Crystal record: La2Co2Pb (R-3m)

La2Co2Pb was modelled from La2Co2Si (R-3m) by replacing Si by Ge, then replacing Ge by Pb.

Method
Our DFT code relaxed the cell in r2SCAN, with our DFT code's soft PAW datasets, plane waves to 500 eV, Gaussian smearing of 0.1 eV. A copy was also relaxed with the hybrid HSE06 (our DFT code), PBEsol (our DFT code) and r2SCAN+rVV10 (our DFT code).

Computing times, on virtual CPUs of a shared AMD EPYC server
Method | k-points | One run
r2SCAN (our DFT code) | 10×10×10 | 2 min on 1 CPU
PBEsol (our DFT code) | 10×10×10 | 64 s on 1 CPU
MS1 (VASP) | 10×10×10 | not given
r2SCAN+rVV10 (our DFT code) | 10×10×10 | 98 s on 1 CPU
HSE06 (our DFT code) | 8×8×8 | 1.8 min on 8 CPUs
PBEsol+DMFT (w2dynamics) | 8×8×8 | not given
One run is the wall time to compute the 5-atom cell from scratch, at fixed geometry with those k-points, plus any analysis of its bands, orbitals and charges, which differs between methods. DMFT's k-points and times are for primitive cells, which can have fewer atoms, and one run covers its bands and all the iterations of its loop.

A machine-learned potential finds that this structure, once disturbed, distorts and gains at least 7 meV per atom. The properties listed below are for a state with no moment on Co. HSE06 tends to make a metal's bands too wide and its moments too large, so a GGA is often nearer to measurement. The density of states is a broadened average over interpolated bands, and can be 20% or more from the value at the Fermi level itself.

Properties
Method | Formation energy (eV/atom) | Volume per atom (Å³) | Density of states at E_F (states/eV per atom)
r2SCAN | 0.127 | 29.98 | 0.92
HSE06 | 0.234 | 30.00 | 0.63
PBEsol | 0.063 | 28.61 | 1.02
r2SCAN+rVV10 | 0.157 | 28.97 | 1.02

It has no band gap in r2SCAN, and the states at the Fermi level are mainly La d and Co d. It has none in HSE06 either. The machine-learned potential SevenNet-0 has no result, as it relaxes the parent to another structure. Dynamical mean-field theory (PBEsol+DMFT in w2dynamics; U = 7.3 eV and J = 0.88 eV on Co d; no 4f states) describes the paramagnet at 600 K. Such results depend on U and J. The paramagnet is a Fermi liquid. It has a mass enhancement of 1.1 and no large unscreened d moment.

Stability
In r2SCAN it is unstable against its elements.

Structure
The crystal is trigonal, R-3m (No. 166, hexagonal axes), with a = 4.449 Å, c = 26.235 Å. Its sites are Pb 3a (0, 0, 0); Co 6c (0, 0, 0.3099); La 6c (0, 0, 0.4136).